Crystal record: Ga3B3As2N4 (Cm)

This crystal was modelled from GaBN2 (P3m1; itself made from GaN by substitution) by replacing 33.3% of the N by As in an ordered pattern.

Method
Structure relaxed by PBEsol in the program VASP. Also run on that structure: mBJ (VASP).

Computing times, on virtual CPUs of a shared AMD EPYC server
Method | k-points | One run
PBEsol (VASP) | 5×6×6 | 4.2 min on 1 CPU
mBJ (VASP) | 5×6×6 | 3.9 min on 2 CPUs
One run is the wall time to compute the 12-atom cell from scratch, at fixed geometry with those k-points, plus any analysis of its bands, orbitals and charges, which differs between methods.

Structure
data_Ga3B3As2N4
_symmetry_space_group_name_H-M 'Cm'
_symmetry_Int_Tables_number 8
_cell_length_a 5.385
_cell_length_b 9.494
_cell_length_c 5.213
_cell_angle_alpha 90
_cell_angle_beta 90.8
_cell_angle_gamma 90
loop_
_atom_site_label
_atom_site_fract_x
_atom_site_fract_y
_atom_site_fract_z
B1 0.4049 0 0.9669
B2 0.3079 0.3102 0.0345
As1 0.0046 0 0.8862
N1 0.0216 0.3284 0.912
As2 0.3388 0 0.3485
N2 0.315 0.3201 0.3265
Ga1 0.9254 0 0.4405
Ga2 0.0186 0.3061 0.5309

Properties
Property | PBEsol | mBJ
Band gap (eV) | 1.55 | 2.29
Formation energy (eV/atom) | −0.122 | n/a
Volume per atom (Å³) | 11.10 | n/a
Mean static permittivity | 17.8 | n/a
Harmonic-mean electron mass (m_e) | 0.449 | n/a
Mean electronic permittivity | 9.23 | n/a

In PBEsol the gap is nearly direct in this ordered cell; the valence edge is mainly N p and As p.

Stability
At 0 K, PBEsol finds it unstable against strain.